Relaxed structures: Y2Ni4CuAs3

One point defect at a time was put into Y2Ni4CuAs3: Ni vacancy (site 1 of 3); Ni vacancy (site 2 of 3); Y interstitial. The perfect cell has 30 atoms. Its lattice was held, and the atoms relaxed.

Y2Ni4CuAs3 (P-4m2), relaxed in r2SCAN:
{"group": "P-4m2", "cell": {"a": 4.022, "c": 9.498}, "sites": [["As", "1d", 0, 0, 0.5], ["As", "2g", 0, 0.5, 0.1344], ["Cu", "1c", 0.5, 0.5, 0.5], ["Ni", "1a", 0, 0, 0], ["Ni", "1b", 0.5, 0.5, 0], ["Ni", "2g", 0, 0.5, 0.3751], ["Y", "2g", 0, 0.5, 0.7507]]}

Y2Ni4CuAs3 (P-4m2), relaxed in PBEsol:
{"group": "P-4m2", "cell": {"a": 3.99, "c": 9.46}, "sites": [["As", "1d", 0, 0, 0.5], ["As", "2g", 0, 0.5, 0.1342], ["Cu", "1c", 0.5, 0.5, 0.5], ["Ni", "1a", 0, 0, 0], ["Ni", "1b", 0.5, 0.5, 0], ["Ni", "2g", 0, 0.5, 0.374], ["Y", "2g", 0, 0.5, 0.7506]]}

Y2Ni4CuAs3 (P-4m2), relaxed in r2SCAN+rVV10:
{"group": "P-4m2", "cell": {"a": 4.007, "c": 9.474}, "sites": [["As", "1d", 0, 0, 0.5], ["As", "2g", 0, 0.5, 0.1345], ["Cu", "1c", 0.5, 0.5, 0.5], ["Ni", "1a", 0, 0, 0], ["Ni", "1b", 0.5, 0.5, 0], ["Ni", "2g", 0, 0.5, 0.3749], ["Y", "2g", 0, 0.5, 0.7505]]}

A neutral Ni vacancy (site 1 of 3) in Y2Ni4CuAs3 (P-4m2), 30-atom cell, relaxed in r2SCAN:
{"group": "C222", "cell": {"a": 5.688, "b": 17.065, "c": 9.498}, "sites": [["As", "2d", 0, 0, 0.5], ["As", "4h", 0, 0.3343, 0.5], ["As", "4k", 0.25, 0.25, 0.136], ["As", "8l", 0.2481, 0.0836, 0.8694], ["Cu", "2c", 0, 0.5, 0.5], ["Cu", "4h", 0, 0.1651, 0.5], ["Ni", "2b", 0, 0.5, 0], ["Ni", "4g", 0, 0.1681, 0], ["Ni", "4g", 0, 0.3324, 0], ["Ni", "4k", 0.25, 0.25, 0.3767], ["Ni", "8l", 0.2486, 0.4171, 0.6271], ["Y", "4k", 0.25, 0.25, 0.7503], ["Y", "8l", 0.2476, 0.082, 0.2438]]}

A neutral Ni vacancy (site 1 of 3) in Y2Ni4CuAs3 (P-4m2), 30-atom cell, relaxed in PBEsol:
{"group": "C222", "cell": {"a": 5.643, "b": 16.929, "c": 9.46}, "sites": [["As", "2d", 0, 0, 0.5], ["As", "4h", 0, 0.3351, 0.5], ["As", "4k", 0.25, 0.25, 0.1368], ["As", "8l", 0.2445, 0.0827, 0.8715], ["Cu", "2c", 0, 0.5, 0.5], ["Cu", "4h", 0, 0.1643, 0.5], ["Ni", "2b", 0, 0.5, 0], ["Ni", "4g", 0, 0.1689, 0], ["Ni", "4g", 0, 0.3326, 0], ["Ni", "4k", 0.25, 0.25, 0.3771], ["Ni", "8l", 0.2486, 0.4174, 0.6298], ["Y", "4k", 0.25, 0.25, 0.7497], ["Y", "8l", 0.2492, 0.0822, 0.2445]]}

A neutral Ni vacancy (site 1 of 3) in Y2Ni4CuAs3 (P-4m2), 30-atom cell, relaxed in r2SCAN+rVV10:
{"group": "C222", "cell": {"a": 5.666, "b": 16.998, "c": 9.474}, "sites": [["As", "2d", 0, 0, 0.5], ["As", "4h", 0, 0.3345, 0.5], ["As", "4k", 0.25, 0.25, 0.1362], ["As", "8l", 0.2471, 0.0833, 0.8698], ["Cu", "2c", 0, 0.5, 0.5], ["Cu", "4h", 0, 0.1649, 0.5], ["Ni", "2b", 0, 0.5, 0], ["Ni", "4g", 0, 0.1683, 0], ["Ni", "4g", 0, 0.3324, 0], ["Ni", "4k", 0.25, 0.25, 0.3768], ["Ni", "8l", 0.2485, 0.4172, 0.6277], ["Y", "4k", 0.25, 0.25, 0.7501], ["Y", "8l", 0.2479, 0.082, 0.2441]]}

A neutral Ni vacancy (site 2 of 3) in Y2Ni4CuAs3 (P-4m2), 30-atom cell, relaxed in r2SCAN:
{"group": "C222", "cell": {"a": 5.688, "b": 17.065, "c": 9.498}, "sites": [["As", "2d", 0, 0, 0.5], ["As", "4h", 0, 0.334, 0.5], ["As", "4k", 0.25, 0.25, 0.1356], ["As", "8l", 0.2472, 0.4168, 0.8683], ["Cu", "2c", 0, 0.5, 0.5], ["Cu", "4h", 0, 0.1659, 0.5], ["Ni", "2a", 0, 0, 0], ["Ni", "4g", 0, 0.1674, 0], ["Ni", "4g", 0, 0.3317, 0], ["Ni", "4k", 0.25, 0.25, 0.3758], ["Ni", "8l", 0.2498, 0.083, 0.6261], ["Y", "4k", 0.25, 0.25, 0.7505], ["Y", "8l", 0.2499, 0.4175, 0.2447]]}

A neutral Ni vacancy (site 2 of 3) in Y2Ni4CuAs3 (P-4m2), 30-atom cell, relaxed in PBEsol:
{"group": "C222", "cell": {"a": 5.643, "b": 16.929, "c": 9.46}, "sites": [["As", "2d", 0, 0, 0.5], ["As", "4h", 0, 0.3344, 0.5], ["As", "4k", 0.25, 0.25, 0.1358], ["As", "8l", 0.2439, 0.4177, 0.8702], ["Cu", "2c", 0, 0.5, 0.5], ["Cu", "4h", 0, 0.1653, 0.5], ["Ni", "2a", 0, 0, 0], ["Ni", "4g", 0, 0.1669, 0], ["Ni", "4g", 0, 0.3312, 0], ["Ni", "4k", 0.25, 0.25, 0.3755], ["Ni", "8l", 0.2498, 0.4172, 0.6285], ["Y", "4k", 0.25, 0.25, 0.7501], ["Y", "8l", 0.2488, 0.0828, 0.2456]]}

A neutral Ni vacancy (site 2 of 3) in Y2Ni4CuAs3 (P-4m2), 30-atom cell, relaxed in r2SCAN+rVV10:
{"group": "C222", "cell": {"a": 5.666, "b": 16.998, "c": 9.474}, "sites": [["As", "2d", 0, 0, 0.5], ["As", "4h", 0, 0.3341, 0.5], ["As", "4k", 0.25, 0.25, 0.1357], ["As", "8l", 0.2462, 0.4171, 0.8687], ["Cu", "2c", 0, 0.5, 0.5], ["Cu", "4h", 0, 0.1658, 0.5], ["Ni", "2a", 0, 0, 0], ["Ni", "4g", 0, 0.1673, 0], ["Ni", "4g", 0, 0.3316, 0], ["Ni", "4k", 0.25, 0.25, 0.3758], ["Ni", "8l", 0.2499, 0.0829, 0.6266], ["Y", "4k", 0.25, 0.25, 0.7502], ["Y", "8l", 0.2498, 0.0825, 0.245]]}

A neutral Y interstitial in Y2Ni4CuAs3 (P-4m2), 30-atom cell, relaxed in r2SCAN:
31
Lattice="4.0222 4.0222 0 -8.0443 4.0222 0 0 0 9.4977" pbc="T T T"
Ni -6.033 6.03 0.071
As -2.011 4.019 0.956
As -6.029 4.012 1.192
As 2.006 4.025 1.191
Y -0.138 2.036 2.052
Y -3.884 6.001 2.053
Y 0 6.03 2.217
Ni -2.011 4.019 3.162
Ni -5.997 3.753 3.424
Ni 1.975 4.284 3.424
Y -6.033 6.03 4.462
Cu -1.938 2.249 4.626
As -3.93 4.037 4.55
As -0.092 4 4.55
Cu -2.084 5.788 4.626
As -4.022 8.041 4.608
Ni 0 6.03 5.681
Ni -0.031 2.079 5.957
Ni -3.991 5.959 5.957
Y -6.038 3.589 6.842
Y 2.016 4.448 6.842
Y -2.011 4.019 7.073
Cu -6.033 6.03 7.239
As 0 6.03 8.02
As -0.073 2.04 8.247
As -3.949 5.998 8.247
Ni -4.117 3.951 9.331
Ni 0.095 4.086 9.331
Ni -2.123 1.963 9.367
Ni -1.899 6.074 9.368
Ni -4.022 8.041 9.41

A neutral Y interstitial in Y2Ni4CuAs3 (P-4m2), 30-atom cell, relaxed in PBEsol:
31
Lattice="3.9903 3.9903 0 -7.9805 3.9903 0 0 0 9.46" pbc="T T T"
Ni -5.986 5.982 0.055
As -1.995 3.987 0.946
As -5.986 3.984 1.188
As 1.996 3.99 1.189
Y -0.127 2.019 2.059
Y -3.863 5.954 2.059
Y 0 5.982 2.203
Ni -1.995 3.987 3.136
Ni -5.951 3.726 3.409
Ni 1.961 4.248 3.41
Y -5.985 5.982 4.439
As -3.893 3.997 4.531
As -0.098 3.976 4.531
Cu -1.931 2.234 4.609
Cu -2.06 5.741 4.609
As -3.99 7.977 4.597
Ni 0 5.982 5.681
Ni -0.032 2.062 5.925
Ni -3.959 5.911 5.926
Y -5.988 3.56 6.819
Y 1.997 4.414 6.818
Y -1.995 3.987 7.049
Cu -5.985 5.982 7.194
As 0 5.982 7.996
As -0.074 2.026 8.209
As -3.916 5.947 8.209
Ni -2.099 1.944 9.335
Ni -4.085 3.923 9.297
Ni 0.095 4.05 9.297
Ni -1.891 6.029 9.335
Ni -3.991 7.977 9.363

A neutral Y interstitial in Y2Ni4CuAs3 (P-4m2), 30-atom cell, relaxed in r2SCAN+rVV10:
31
Lattice="4.0065 4.0065 0 -8.0131 4.0065 0 0 0 9.4741" pbc="T T T"
Ni -6.01 6.006 0.063
As -2.003 4.003 0.955
As -6.006 3.999 1.189
As 2 4.008 1.189
Y -0.134 2.028 2.054
Y -3.873 5.979 2.054
Y 0 6.006 2.21
Ni -2.003 4.003 3.153
Ni -5.974 3.738 3.415
Ni 1.967 4.268 3.415
Y -6.01 6.006 4.445
As -3.913 4.019 4.54
As -0.093 3.987 4.54
Cu -1.934 2.24 4.615
Cu -2.072 5.766 4.615
As -4.007 8.01 4.598
Ni 0 6.006 5.675
Ni -0.032 2.069 5.938
Ni -3.975 5.937 5.938
Y -6.014 3.579 6.828
Y 2.008 4.428 6.828
Y -2.003 4.003 7.055
Cu -6.01 6.006 7.214
As 0 6.006 8.004
As -0.072 2.032 8.223
As -3.934 5.974 8.223
Ni -2.112 1.954 9.346
Ni -4.101 3.938 9.309
Ni 0.094 4.068 9.309
Ni -1.895 6.052 9.346
Ni -4.007 8.01 9.383
